Relaxed structures: Mg2Cd3STe4

Films of Mg2Cd3STe4 with (010) faces were cut to different thicknesses. Each has the bulk's composition, and bare surfaces. Indices refer to the conventional cell of the ordered crystal (Cm). The in-plane lattice was held at the bulk's, and all atoms relaxed.

Mg2Cd3STe4 (Cm), relaxed in HSE06:
{"group": "Cm", "cell": {"a": 14.947, "b": 4.505, "c": 11.046, "beta": 119.9}, "sites": [["Cd", "2a", 0.1928, 0, 0.7734], ["Cd", "2a", 0.3037, 0.5, 0.1964], ["Cd", "2a", 0.3812, 0, 0.5939], ["Mg", "2a", 0.0053, 0, 0.0085], ["Mg", "2a", 0.1181, 0.5, 0.4286], ["S", "2a", 0.1923, 0, 0.5395], ["Te", "2a", 0.1043, 0.5, 0.1656], ["Te", "2a", 0.2983, 0.5, 0.9364], ["Te", "2a", 0.4098, 0, 0.3584], ["Te", "2a", 0.4942, 0.5, 0.7493]]}

The (010) surface of Mg2Cd3STe4 (Cm), 4.5 Å film, relaxed in HSE06:
20
Lattice="13.45 0.0075 0 -2.9577 10.64 0 0 0 15.2398" pbc="T T F"
Te 7.172 6.953 6.032
Te 11.814 0.643 6.132
Te 5.632 2.681 6.199
Te -0.124 4.956 6.212
S 1.335 9.132 6.868
Mg 11.438 3.177 7.124
Mg 5.407 5.22 7.219
Cd 6.983 9.492 7.155
Cd -0.406 7.442 7.427
Cd 3.951 0.883 7.49
Cd 9.197 6.207 7.75
Cd 7.798 2.125 7.813
Mg -2.797 10.536 8.021
Cd 1.737 4.168 8.085
Mg 3.234 8.493 8.116
S 9.539 3.815 8.372
Te 10.878 8.005 9.041
Te 5.122 10.28 9.028
Te 3.61 5.96 9.108
Te 1.926 1.629 9.208

The (010) surface of Mg2Cd3STe4 (Cm), 4.5 Å film, relaxed in PBEsol:
20
Lattice="13.3187 0.001 0 -2.9339 10.543 0 0 0 15.2398" pbc="T T F"
Te 7.099 6.889 6.032
Te 11.682 0.636 6.095
Te 5.576 2.641 6.19
Te -0.113 4.918 6.208
S 1.3 9.053 6.819
Mg 11.327 3.143 7.163
Cd 6.918 9.404 7.167
Mg 5.363 5.157 7.269
Cd -0.404 7.372 7.441
Cd 3.908 0.871 7.497
Cd 9.101 6.143 7.742
Cd 7.722 2.101 7.798
Mg -2.763 10.428 7.971
Cd 1.725 4.132 8.073
Mg 3.201 8.414 8.077
S 9.426 3.782 8.421
Te 10.769 7.913 9.05
Te 5.079 10.19 9.032
Te 3.556 5.907 9.145
Te 1.907 1.617 9.208

The (010) surface of Mg2Cd3STe4 (Cm), 4.5 Å film, relaxed in r2SCAN:
20
Lattice="13.4325 0.0151 0 -2.9478 10.6363 0 0 0 15.2398" pbc="T T F"
Te 7.163 6.96 6.024
Te 11.797 0.649 6.133
Te 5.621 2.68 6.186
Te -0.125 4.96 6.201
S 1.331 9.133 6.871
Mg 11.427 3.184 7.129
Mg 5.413 5.217 7.224
Cd 6.984 9.492 7.171
Cd -0.399 7.433 7.443
Cd 3.95 0.891 7.502
Cd 9.192 6.216 7.738
Cd 7.791 2.122 7.797
Mg -2.778 10.528 8.016
Cd 1.742 4.166 8.069
Mg 3.237 8.494 8.111
S 9.521 3.822 8.369
Te 5.117 10.285 9.039
Te 3.607 5.959 9.107
Te 10.863 8.006 9.054
Te 1.921 1.635 9.216

The (010) surface of Mg2Cd3STe4 (Cm), 6.7 Å film, relaxed in HSE06:
30
Lattice="13.45 0.0075 0 -2.9577 10.64 0 0 0 17.4797" pbc="T T F"
Te 6.091 2.616 6.239
Te 7.549 6.794 6.225
Te 11.885 0.716 6.292
Te -0.131 4.833 6.262
S 1.518 9.034 6.646
Cd 4.101 0.828 6.937
Mg 5.437 5.191 6.855
Cd -0.402 7.495 6.94
Cd 7.033 9.436 6.872
Mg 11.187 3.267 6.992
Mg 13.139 0.188 8.74
Te 2.096 1.615 8.74
Cd 7.42 2.298 8.74
S 9.596 3.794 8.74
Cd 1.17 4.33 8.74
Te 3.574 5.921 8.74
Cd 8.774 6.298 8.74
Te 10.994 8.131 8.74
Mg 2.687 8.613 8.74
Te 5.067 10.135 8.74
Cd 4.101 0.828 10.543
Mg 11.187 3.267 10.488
Cd -0.402 7.495 10.539
Mg 5.437 5.191 10.625
Cd 7.033 9.436 10.607
S 1.518 9.034 10.833
Te 11.885 0.716 11.187
Te 6.091 2.616 11.241
Te -0.131 4.833 11.217
Te 7.549 6.794 11.255

The (010) surface of Mg2Cd3STe4 (Cm), 6.7 Å film, relaxed in PBEsol:
30
Lattice="13.3187 0.001 0 -2.9339 10.543 0 0 0 17.4797" pbc="T T F"
Te 6.054 2.562 6.241
Te 7.501 6.729 6.225
Te 11.776 0.702 6.274
Te -0.113 4.795 6.263
S 1.503 8.949 6.629
Mg 5.392 5.129 6.882
Cd 6.981 9.338 6.919
Cd 4.072 0.816 6.993
Mg 11.066 3.239 7.004
Cd -0.394 7.425 6.996
Mg 12.974 0.19 8.74
Te 2.059 1.614 8.74
Cd 7.325 2.286 8.74
S 9.463 3.767 8.74
Cd 1.121 4.298 8.74
Te 3.511 5.86 8.74
Cd 8.65 6.235 8.74
Te 10.856 8.043 8.74
Mg 2.642 8.539 8.74
Te 5.014 10.054 8.74
Cd 4.072 0.816 10.486
Mg 11.066 3.239 10.475
Cd -0.394 7.425 10.483
Mg 5.392 5.129 10.597
Cd 6.981 9.338 10.56
S 1.503 8.949 10.85
Te 11.776 0.702 11.206
Te 6.054 2.562 11.239
Te -0.113 4.795 11.217
Te 7.501 6.729 11.255

The (010) surface of Mg2Cd3STe4 (Cm), 6.7 Å film, relaxed in r2SCAN:
30
Lattice="13.4325 0.0151 0 -2.9478 10.6363 0 0 0 17.4797" pbc="T T F"
Te 6.096 2.609 6.23
Te 7.548 6.793 6.214
Te 11.866 0.727 6.288
Te -0.133 4.841 6.254
S 1.526 9.028 6.649
Mg 5.437 5.186 6.851
Cd 7.044 9.43 6.892
Cd 4.113 0.826 6.965
Mg 11.164 3.279 6.984
Cd -0.395 7.495 6.967
Mg 13.116 0.206 8.74
Te 2.089 1.628 8.74
Cd 7.407 2.307 8.74
S 9.581 3.803 8.74
Cd 1.149 4.343 8.74
Te 3.575 5.91 8.74
Cd 8.745 6.301 8.74
Te 10.962 8.142 8.74
Mg 2.696 8.601 8.74
Te 5.062 10.138 8.74
Cd 4.113 0.826 10.515
Mg 11.164 3.279 10.496
Cd -0.395 7.495 10.513
Mg 5.437 5.186 10.628
Cd 7.044 9.43 10.588
S 1.526 9.028 10.83
Te 11.866 0.727 11.192
Te -0.133 4.841 11.225
Te 6.096 2.609 11.25
Te 7.548 6.793 11.265

The (010) surface of Mg2Cd3STe4 (Cm), 9.0 Å film, relaxed in HSE06:
40
Lattice="13.45 0.0075 0 -2.9577 10.64 0 0 0 19.7195" pbc="T T F"
Te 11.814 0.693 6.241
Te 6.076 2.652 6.151
Te -0.141 4.818 6.155
Te 7.567 6.816 6.198
S 1.543 9.03 6.671
Cd 4.177 0.83 7.001
Mg 5.523 5.197 7.002
Cd -0.322 7.433 7.023
Cd 7.027 9.405 7.023
Mg 11.313 3.222 7.183
Mg 13.232 0.076 8.518
Cd 7.517 2.291 8.543
Cd 1.349 4.284 8.473
Cd 8.91 6.267 8.601
Mg 2.683 8.635 8.743
Te 2.135 1.56 8.75
S 9.65 3.769 8.847
Te 3.616 5.969 8.812
Te 11.117 8.071 8.84
Te 5.066 10.143 8.859
Te 11.82 0.652 10.907
Te 5.871 2.747 10.88
Te -0.18 4.82 10.86
S 1.446 9.085 10.872
Mg 10.887 3.319 10.977
Te 7.381 6.884 10.969
Cd 3.664 0.944 11.119
Mg 5.028 5.393 11.201
Cd -0.687 7.607 11.177
Cd 6.596 9.608 11.247
Mg 3.11 8.539 12.537
Cd 7.882 2.117 12.696
Cd 1.781 4.082 12.696
Cd 9.424 6.153 12.718
Mg -2.681 10.513 12.717
S 9.747 3.714 13.049
Te 2.321 1.492 13.522
Te 3.61 6.009 13.479
Te -2.128 7.969 13.568
Te 5.105 10.142 13.564

The (010) surface of Mg2Cd3STe4 (Cm), 9.0 Å film, relaxed in PBEsol:
40
Lattice="13.3187 0.001 0 -2.9339 10.543 0 0 0 19.7195" pbc="T T F"
Te 11.676 0.684 6.209
Te 6.034 2.606 6.161
Te -0.118 4.777 6.165
Te 7.516 6.752 6.218
S 1.518 8.947 6.637
Cd 4.15 0.818 7.055
Mg 5.5 5.128 7.089
Cd -0.311 7.356 7.081
Cd 6.969 9.308 7.078
Mg 11.219 3.189 7.238
Mg 13.081 0.064 8.482
Cd 7.439 2.267 8.544
Cd 1.325 4.25 8.483
Cd 8.807 6.21 8.619
Mg 2.627 8.565 8.728
Te 2.104 1.553 8.761
S 9.525 3.743 8.871
Te 3.563 5.918 8.854
Te 11 7.981 8.867
Te 5.009 10.053 8.876
Te -0.184 4.781 10.843
S 1.399 9.014 10.848
Te 11.689 0.647 10.865
Te 5.808 2.709 10.852
Mg 10.753 3.294 10.991
Te 7.297 6.825 10.959
Cd 3.614 0.938 11.1
Mg 4.955 5.335 11.237
Cd -0.687 7.538 11.175
Cd 6.517 9.522 11.236
Mg 3.093 8.46 12.482
Cd 7.815 2.085 12.638
Cd 1.777 4.036 12.642
Mg -2.626 10.399 12.63
Cd 9.342 6.09 12.664
S 9.644 3.676 13.082
Te 2.324 1.48 13.502
Te 3.549 5.955 13.51
Te -2.092 7.877 13.558
Te 5.074 10.049 13.555

The (010) surface of Mg2Cd3STe4 (Cm), 9.0 Å film, relaxed in r2SCAN:
40
Lattice="13.4325 0.0151 0 -2.9478 10.6363 0 0 0 19.7195" pbc="T T F"
Te 6.08 2.648 6.139
Te -0.143 4.823 6.141
Te 11.789 0.699 6.238
Te 7.573 6.816 6.194
S 1.548 9.028 6.671
Cd 4.192 0.832 7.025
Mg 5.53 5.192 7
Cd -0.309 7.426 7.047
Cd 7.035 9.397 7.049
Mg 11.293 3.234 7.173
Mg 13.206 0.087 8.519
Cd 7.506 2.3 8.541
Cd 1.338 4.292 8.466
Cd 8.894 6.271 8.609
Te 2.126 1.567 8.746
Mg 2.684 8.631 8.744
Te 3.615 5.967 8.803
Te 11.099 8.077 8.846
S 9.638 3.775 8.85
Te 5.059 10.149 8.864
Te 11.805 0.656 10.917
Te 5.857 2.752 10.873
Te -0.183 4.823 10.856
S 1.448 9.085 10.869
Mg 10.874 3.32 10.975
Te 7.368 6.893 10.973
Cd 3.651 0.945 11.111
Mg 5.016 5.397 11.2
Cd -0.684 7.611 11.179
Cd 6.58 9.618 11.253
Mg 3.103 8.544 12.547
Cd 7.881 2.116 12.672
Cd 1.793 4.072 12.67
Cd 9.434 6.158 12.694
Mg -2.66 10.503 12.719
S 9.738 3.717 13.048
Te 2.331 1.49 13.526
Te 3.599 6.01 13.481
Te -2.11 7.958 13.581
Te 5.1 10.149 13.579
